Computed properties of Sc3Cu2Cd (P4/mmm)

Sc3Cu2Cd was built from Sc3Cu2Zn (P4/mmm) by replacing Zn by Cd.

Our DFT code relaxed the cell in r2SCAN, with our DFT code's soft PAW datasets, plane waves to 500 eV, Gaussian smearing of 0.1 eV. A copy was also relaxed with the hybrid HSE06 (our DFT code), PBEsol (our DFT code) and the machine-learned potential PET-OMAD-S.

Computing times, on virtual CPUs of a shared AMD EPYC server
Method | k-points | One run
r2SCAN (our DFT code) | 12×12×4 | 55 s on 1 CPU
r2SCAN (VASP) | 12×12×4 | not given
PBEsol (our DFT code) | 12×12×4 | 33 s on 1 CPU
r2SCAN+SOC (our DFT code) | 12×12×4 | 79 s on 2 CPUs
HSE06 (our DFT code) | 10×10×3 | 42 s on 4 CPUs
PET-OMAD-S | n/a | under 1 s on 1 CPU
One run is the wall time to compute the 6-atom cell from scratch, at fixed geometry with those k-points, plus any analysis of its bands, orbitals and charges, which differs between methods.

HSE06 tends to make a metal's bands too wide and its moments too large, so a GGA is often nearer to measurement. The density of states is a broadened average over interpolated bands, and can be 20% or more from the value at the Fermi level itself.

data_Sc3Cu2Cd
_symmetry_space_group_name_H-M 'P4/mmm'
_symmetry_Int_Tables_number 123
_cell_length_a 3.268
_cell_length_b 3.268
_cell_length_c 10.424
_cell_angle_alpha 90
_cell_angle_beta 90
_cell_angle_gamma 90
loop_
_atom_site_label
_atom_site_fract_x
_atom_site_fract_y
_atom_site_fract_z
Sc1 0 0 0
Sc2 0 0 0.3052
Cu1 0.5 0.5 0.1557
Cd1 0.5 0.5 0.5

At 0 K, PBEsol finds no imaginary vibration at the zone centre.

Property | Method and value
Formation energy (eV/atom) | r2SCAN gives −0.305, HSE06 gives −0.299, PBEsol gives −0.287, PET-OMAD-S gives −0.289
Volume per atom (Å³) | r2SCAN gives 18.55, HSE06 gives 18.95, PBEsol gives 18.05, PET-OMAD-S gives 18.05
Bulk modulus (GPa) | r2SCAN gives 86, HSE06 gives 81, PBEsol gives 88, PET-OMAD-S gives 81
Density of states at E_F (states/eV per atom) | r2SCAN gives 0.64, HSE06 gives 0.48, PBEsol gives 0.75
Shear modulus (GPa) | r2SCAN gives 43, HSE06 gives 41, PBEsol gives 40, PET-OMAD-S gives 39
Debye temperature from elasticity (K) | r2SCAN gives 349, HSE06 gives 340, PBEsol gives 336, PET-OMAD-S gives 331

It has no band gap in r2SCAN, and the states at the Fermi level are mainly Sc d. It has none in HSE06 either.